Relaxed structures: WSeTe

Sheets with different numbers of (0001) layers were taken from layered WSeTe, stacked as in the bulk. Indices refer to the conventional cell of the ordered crystal (R3m). Each sheet stands free in vacuum, and its atoms and in-plane lattice relaxed.

A sheet of WSeTe (R3m), 2 layers, relaxed in PBE+D3(BJ):
6
Lattice="3.3947 0 0 -1.6974 2.9399 0 0 0 23.14" pbc="T T F"
Te 0 1.96 6.474
W 1.697 0.98 8.353
Se 0 1.96 9.984
Te 1.697 0.98 13.158
W 0 0 15.036
Se 1.697 0.98 16.669

A sheet of WSeTe (R3m), 3 layers, relaxed in PBE+D3(BJ):
9
Lattice="3.3944 0 0 -1.6972 2.9397 0 0 0 29.7734" pbc="T T F"
Te 0 1.96 6.457
W 1.697 0.98 8.336
Se 0 1.96 9.968
Te 1.697 0.98 13.134
W 0 0 15.01
Se 1.697 0.98 16.641
Te 0 0 19.808
W 0 1.96 21.686
Se 0 0 23.319
